Relaxed structures: MgZnSi2N4

A uniaxial stress strained MgZnSi2N4 along [010]. Positive strain is tensile. Indices refer to the conventional cell of the ordered crystal (Pc). The atoms and the rest of the lattice relaxed, so that the only stress is the imposed one.

MgZnSi2N4 (Pc), -1.2% uniaxial strain along [010], relaxed in PBEsol (GPAW):
{"group": "Pc", "cell": {"a": 5.028, "b": 5.201, "c": 8.123, "beta": 128.14}, "sites": [["Mg", "2a", 0.1231, 0.3303, 0.6241], ["N", "2a", 0.2568, 0.1926, 0.9037], ["N", "2a", 0.567, 0.3551, 0.6514], ["N", "2a", 0.7543, 0.145, 0.3462], ["N", "2a", 0.9535, 0.2986, 0.0995], ["Si", "2a", 0.6313, 0.3197, 0.1248], ["Si", "2a", 0.8813, 0.1758, 0.8747], ["Zn", "2a", 0.3806, 0.168, 0.3756]]}

MgZnSi2N4 (Pc), +1.2% uniaxial strain along [010], relaxed in PBEsol (GPAW):
{"group": "Pc", "cell": {"a": 5.014, "b": 5.327, "c": 8.067, "beta": 128.32}, "sites": [["Mg", "2a", 0.1202, 0.3343, 0.6228], ["N", "2a", 0.257, 0.1904, 0.9027], ["N", "2a", 0.5681, 0.3603, 0.6518], ["N", "2a", 0.7551, 0.1399, 0.3463], ["N", "2a", 0.9551, 0.3003, 0.1002], ["Si", "2a", 0.6316, 0.3188, 0.1254], ["Si", "2a", 0.8806, 0.176, 0.8743], ["Zn", "2a", 0.3804, 0.1649, 0.3765]]}

MgZnSi2N4 (Pc), +2.4% uniaxial strain along [010], relaxed in PBEsol (GPAW):
{"group": "Pc", "cell": {"a": 5.006, "b": 5.39, "c": 8.041, "beta": 128.4}, "sites": [["Mg", "2a", 0.1186, 0.3362, 0.6222], ["N", "2a", 0.257, 0.1894, 0.9022], ["N", "2a", 0.5687, 0.3627, 0.652], ["N", "2a", 0.7556, 0.1376, 0.3464], ["N", "2a", 0.956, 0.3009, 0.1006], ["Si", "2a", 0.6317, 0.3183, 0.1257], ["Si", "2a", 0.8802, 0.1762, 0.874], ["Zn", "2a", 0.3802, 0.1634, 0.3769]]}

MgZnSi2N4 (Pc), +2.4% uniaxial strain along [010], other dimensions held, relaxed in PBEsol (GPAW):
{"group": "Pc", "cell": {"a": 5.021, "b": 5.39, "c": 8.094, "beta": 128.24}, "sites": [["Mg", "2a", 0.1186, 0.3354, 0.6225], ["N", "2a", 0.2576, 0.1903, 0.903], ["N", "2a", 0.5697, 0.3622, 0.6525], ["N", "2a", 0.7554, 0.1381, 0.3458], ["N", "2a", 0.9551, 0.3, 0.0999], ["Si", "2a", 0.6317, 0.3181, 0.1257], ["Si", "2a", 0.8803, 0.1764, 0.8741], ["Zn", "2a", 0.3797, 0.1637, 0.3765]]}
